Computed properties of Ni7Ge2Si2 (P3m1)

This crystal was derived from Co7Ge2Si2 (P3m1; itself made from Co7Ge4 by substitution) by replacing Co by Ni.

Method
Structure relaxed by LDA in a DFT program. Relaxed separately: the machine-learned potential SevenNet-l3i5.

Computing times, on virtual CPUs of a shared Intel Xeon (Granite Rapids) server
Method | k-points | One run
LDA | 10×10×4 | 2.5 min on 1 CPU
SevenNet-l3i5 | n/a | under 1 s on 1 CPU
One run is the wall time to compute the 11-atom cell from scratch, at fixed geometry with those k-points, plus any analysis of its bands, orbitals and charges, which differs between methods.

The density of states is a broadened average over interpolated bands, and can be 20% or more from the value at the Fermi level itself. The properties listed below are for a state with no moment on Ni.

Structure
data_Ni7Ge2Si2
_symmetry_space_group_name_H-M 'P3m1'
_symmetry_Int_Tables_number 156
_cell_length_a 3.847
_cell_length_b 3.847
_cell_length_c 9.691
_cell_angle_alpha 90
_cell_angle_beta 90
_cell_angle_gamma 120
loop_
_atom_site_label
_atom_site_fract_x
_atom_site_fract_y
_atom_site_fract_z
Si1 0 0 0.243
Si2 0.6667 0.3333 0.0021
Ni1 0.3333 0.6667 0.8828
Ni2 0.3333 0.6667 0.3681
Ni3 0.3333 0.6667 0.1208
Ni4 0.3333 0.6667 0.6264
Ni5 0 0 0.4909
Ni6 0.6667 0.3333 0.7617
Ni7 0.6667 0.3333 0.2392
Ge1 0 0 0.7617
Ge2 0.6667 0.3333 0.5033

Stability
At 0 K, SevenNet-l3i5 finds it unstable, with imaginary vibration in a supercell of 44 atoms (down to 25i cm⁻¹).

Properties
Formation energy (eV/atom): LDA gives −0.421, SevenNet-l3i5 gives −0.371
Volume per atom (Å³): LDA gives 11.29, SevenNet-l3i5 gives 12.02
Bulk modulus (GPa): SevenNet-l3i5 gives 179
Density of states within 0.4 eV of E_F (states/eV per atom): LDA gives 0.49

It has no band gap in LDA, and the states at the Fermi level are mainly Ni d. r2SCAN in a DFT program has no result, as its relaxation didn't settle in 14 steps.